Relaxed structures: Ca2CuO3

Films of Ca2CuO3 with (001) faces were cut to different thicknesses. Each has the bulk's composition, and bare surfaces. The in-plane lattice was held at the bulk's, and all atoms relaxed.

Ca2CuO3 (Immm), relaxed in optB88-vdW (SIESTA):
{"group": "Immm", "cell": {"a": 3.261, "b": 3.825, "c": 12.227}, "sites": [["Ca", "4j", 0, 0.5, 0.3503], ["Cu", "2d", 0, 0.5, 0], ["O", "2a", 0, 0, 0], ["O", "4j", 0, 0.5, 0.1613]]}

The (001) surface of Ca2CuO3 (Immm), 6.0 Å film, relaxed in PBEsol (VASP):
6
Lattice="3.7809 0 0 0 3.2365 0 0 0 16.861" pbc="T T F"
O 0 1.618 6.497
Ca 1.89 0 6.656
Cu 0 1.618 8.431
O 1.89 1.618 8.431
Ca 1.89 0 10.205
O 0 1.618 10.364

The (001) surface of Ca2CuO3 (Immm), 6.0 Å film, relaxed in optB88-vdW (SIESTA):
6
Lattice="3.8253 0 0 0 3.2612 0 0 0 16.861" pbc="T T F"
O 0 1.631 6.451
Ca 1.913 0 6.621
Cu 0 1.631 8.431
O 1.913 1.631 8.431
Ca 1.913 0 10.24
O 0 1.631 10.41

The (001) surface of Ca2CuO3 (Immm), 12.0 Å film, relaxed in PBEsol (VASP):
12
Lattice="3.7809 0 0 0 3.2365 0 0 0 22.8792" pbc="T T F"
O 0 1.618 6.494
Ca 1.89 0 6.657
Cu 0 1.618 8.42
O 1.89 1.618 8.409
Ca 1.89 0 10.227
O 0 1.618 10.362
O 1.89 0 12.518
Ca 0 1.618 12.652
O 0 0 14.47
Cu 1.89 0 14.459
Ca 0 1.618 16.222
O 1.89 0 16.385

The (001) surface of Ca2CuO3 (Immm), 12.0 Å film, relaxed in optB88-vdW (SIESTA):
12
Lattice="3.8253 0 0 0 3.2612 0 0 0 22.8792" pbc="T T F"
O 0 1.631 6.401
Ca 1.913 0 6.577
Cu 0 1.631 8.373
O 1.913 1.631 8.361
Ca 1.913 0 10.218
O 0 1.631 10.355
O 1.913 0 12.524
Ca 0 1.631 12.662
O 0 0 14.518
Cu 1.913 0 14.507
Ca 0 1.631 16.302
O 1.913 0 16.478

The (001) surface of Ca2CuO3 (Immm), 18.1 Å film, relaxed in PBEsol (VASP):
18
Lattice="3.7809 0 0 0 3.2365 0 0 0 28.8974" pbc="T T F"
O 0 1.618 6.491
Ca 1.89 0 6.654
Cu 0 1.618 8.417
O 1.89 1.618 8.405
Ca 1.89 0 10.225
O 0 1.618 10.355
O 1.89 0 12.512
Ca 0 1.618 12.654
O 0 0 14.449
Cu 1.89 0 14.449
Ca 0 1.618 16.243
O 1.89 0 16.385
O 0 1.618 18.543
Ca 1.89 0 18.672
Cu 0 1.618 20.481
O 1.89 1.618 20.493
Ca 1.89 0 22.243
O 0 1.618 22.406

The (001) surface of Ca2CuO3 (Immm), 18.1 Å film, relaxed in optB88-vdW (SIESTA):
18
Lattice="3.8253 0 0 0 3.2612 0 0 0 28.8974" pbc="T T F"
O 0 1.631 6.35
Ca 1.913 0 6.525
Cu 0 1.631 8.321
O 1.913 1.631 8.309
Ca 1.913 0 10.168
O 0 1.631 10.302
O 1.913 0 12.471
Ca 0 1.631 12.618
O 0 0 14.449
Cu 1.913 0 14.449
Ca 0 1.631 16.279
O 1.913 0 16.426
O 0 1.631 18.596
Ca 1.913 0 18.729
Cu 0 1.631 20.577
O 1.913 1.631 20.589
Ca 1.913 0 22.372
O 0 1.631 22.547
